Ta2WS2Se4 (P3m1)

The starting structure is a calculated one from the Alexandria database (agm004562556).

How was it computed?
We optimised the atoms and lattice with plane-wave r2SCAN+D3(BJ) in VASP, keeping the symmetry. We then ran the hybrid HSE06+D3(BJ) (VASP) on the result. For comparison we relaxed it with rev-vdW-DF2 (VASP).

Computing times, on virtual CPUs of a shared Intel Xeon server
Method | k-points | One run
r2SCAN+D3(BJ) (VASP) | 10×10×2 | not given
r2SCAN+D3(BJ) (GPAW) | 10×10×2 | 2.9 min on 6 CPUs
rev-vdW-DF2 (VASP) | 10×10×2 | not given
TPSS (VASP) | 10×10×2 | not given
HSE06+D3(BJ) (VASP) | 10×10×2 | not given
HSEsol (VASP) | 10×10×2 | not given
RPA@r2SCAN (VASP) | n/a | not given
One run is the wall time to compute the 9-atom cell from scratch, at fixed geometry with those k-points, plus any analysis of its bands, orbitals and charges, which differs between methods. HSE06+D3(BJ) (VASP) takes its exact exchange from every second k-point along each axis. HSEsol (VASP) takes its exact exchange from every second k-point along each axis. The RPA's time for a cell covers about twenty starts of its program, on the primitive cell and several k-meshes, which count as one run.

A machine-learned potential finds that this structure, once disturbed, distorts and gains at least 12 meV per atom. The formation energy's elemental references include the S8 molecule. HSE06+D3(BJ) tends to make a metal's bands too wide and its moments too large, so a GGA is often nearer to measurement. The density of states is a broadened average over interpolated bands, and can be 20% or more from the value at the Fermi level itself.

Where are the atoms?
data_Ta2WS2Se4
_symmetry_space_group_name_H-M 'P3m1'
_symmetry_Int_Tables_number 156
_cell_length_a 3.353
_cell_length_b 3.353
_cell_length_c 19.666
_cell_angle_alpha 90
_cell_angle_beta 90
_cell_angle_gamma 120
loop_
_atom_site_label
_atom_site_fract_x
_atom_site_fract_y
_atom_site_fract_z
S1 0.3333 0.6667 0.5759
S2 0.3333 0.6667 0.7288
Se1 0 0 0.2457
Se2 0 0 0.4177
Se3 0.3333 0.6667 0.0858
Se4 0.3333 0.6667 0.9137
Ta1 0 0 0.9998
Ta2 0.3333 0.6667 0.3317
W1 0 0 0.6524

What does the calculation predict?
Property | r2SCAN+D3(BJ) | HSE06+D3(BJ) | rev-vdW-DF2
Formation energy (eV/atom) | −0.880 | n/a | −0.805
Volume per atom (Å³) | 21.27 | n/a | 21.25
Density of states at E_F (states/eV per atom) | 0.51 | 0.34 | 0.55

It has no band gap in r2SCAN+D3(BJ), and the states at the Fermi level are mainly Ta d. It has none in HSE06+D3(BJ) or HSEsol either. VdW-DF2 in the program VASP disagrees on the volume per atom, giving 23.85 Å³.

What is known of its stability?
The RPA's numerical error is about 5 meV per atom in a crystal with a clear gap and 15 in one without, or at times three times that, so it doesn't resolve smaller differences. In RPA@r2SCAN (VASP), at the r2SCAN+D3(BJ) geometry, this crystal's formation energy from the elements is −0.871 eV/atom.